Relaxed structures: GaAlAs2

In GaAlAs2, one Ga atom in 9 (site 2 of 3) was replaced by Zn, Ge or Pb. All runs used one cell of 36 atoms, in which the atoms and the lattice relaxed.

GaAlAs2 (P3m1), relaxed in PBEsol (VASP):
{"group": "P3m1", "cell": {"a": 3.999, "c": 19.767}, "sites": [["Al", "1b", "1/3", "2/3", 0.1666], ["Al", "1c", "2/3", "1/3", 0.3335], ["Al", "1c", "2/3", "1/3", 0.6668], ["As", "1b", "1/3", "2/3", 0.2915], ["As", "1b", "1/3", "2/3", 0.6251], ["As", "1b", "1/3", "2/3", 0.9585], ["As", "1c", "2/3", "1/3", 0.1248], ["As", "1c", "2/3", "1/3", 0.4585], ["As", "1c", "2/3", "1/3", 0.7918], ["Ga", "1b", "1/3", "2/3", 0.5007], ["Ga", "1b", "1/3", "2/3", 0.834], ["Ga", "1c", "2/3", "1/3", 0.0003]]}

Zn substituting for Ga (site 2 of 3) in GaAlAs2 (P3m1), 1 in 9, spin-polarized, relaxed in PBEsol (VASP):
{"group": "P31m", "cell": {"a": 6.908, "c": 19.825}, "sites": [["Al", "1a", 0, 0, 0.1678], ["Al", "2b", "1/3", "2/3", 0.1668], ["Al", "3c", 0, 0.6652, 0.3345], ["Al", "3c", 0, 0.6689, 0.6665], ["As", "1a", 0, 0, 0.2919], ["As", "1a", 0, 0, 0.6246], ["As", "1a", 0, 0, 0.9578], ["As", "2b", "1/3", "2/3", 0.2908], ["As", "2b", "1/3", "2/3", 0.6243], ["As", "2b", "1/3", "2/3", 0.9585], ["As", "3c", 0, 0.6656, 0.7916], ["As", "3c", 0, 0.6672, 0.1246], ["As", "3c", 0, 0.6693, 0.4583], ["Ga", "1a", 0, 0, 0.8335], ["Ga", "2b", "1/3", "2/3", 0.4999], ["Ga", "2b", "1/3", "2/3", 0.8345], ["Ga", "3c", 0, 0.6672, 0.0009], ["Zn", "1a", 0, 0, 0.5024]]}

Ge substituting for Ga (site 2 of 3) in GaAlAs2 (P3m1), 1 in 9, spin-polarized, relaxed in PBEsol (VASP):
{"group": "P31m", "cell": {"a": 6.937, "c": 19.806}, "sites": [["Al", "1a", 0, 0, 0.8333], ["Al", "2b", "1/3", "2/3", 0.8339], ["Al", "3c", 0, 0.3345, 0.3322], ["Al", "3c", 0, 0.3346, 0.6678], ["As", "1a", 0, 0, 0.0417], ["As", "1a", 0, 0, 0.3733], ["As", "1a", 0, 0, 0.7082], ["As", "2b", "1/3", "2/3", 0.0414], ["As", "2b", "1/3", "2/3", 0.3741], ["As", "2b", "1/3", "2/3", 0.7092], ["As", "3c", 0, 0.3331, 0.8752], ["As", "3c", 0, 0.3337, 0.2078], ["As", "3c", 0, 0.3412, 0.5428], ["Ga", "1a", 0, 0, 0.1661], ["Ga", "2b", "1/3", "2/3", 0.1655], ["Ga", "2b", "1/3", "2/3", 0.4979], ["Ga", "3c", 0, 0.333, 0.9998], ["Ge", "1a", 0, 0, 0.5007]]}

Pb substituting for Ga (site 2 of 3) in GaAlAs2 (P3m1), 1 in 9, spin-polarized, relaxed in PBEsol (VASP):
{"group": "P31m", "cell": {"a": 6.977, "c": 19.911}, "sites": [["Al", "1a", 0, 0, 0.1681], ["Al", "2b", "1/3", "2/3", 0.1635], ["Al", "3c", 0, 0.66, 0.3297], ["Al", "3c", 0, 0.6623, 0.6703], ["As", "1a", 0, 0, 0.2936], ["As", "1a", 0, 0, 0.6367], ["As", "1a", 0, 0, 0.9575], ["As", "2b", "1/3", "2/3", 0.2872], ["As", "2b", "1/3", "2/3", 0.6264], ["As", "2b", "1/3", "2/3", 0.9602], ["As", "3c", 0, 0.6277, 0.4531], ["As", "3c", 0, 0.6635, 0.7943], ["As", "3c", 0, 0.6691, 0.1242], ["Ga", "1a", 0, 0, 0.8333], ["Ga", "2b", "1/3", "2/3", 0.5028], ["Ga", "2b", "1/3", "2/3", 0.8367], ["Ga", "3c", 0, 0.6689, 0.0003], ["Pb", "1a", 0, 0, 0.4978]]}
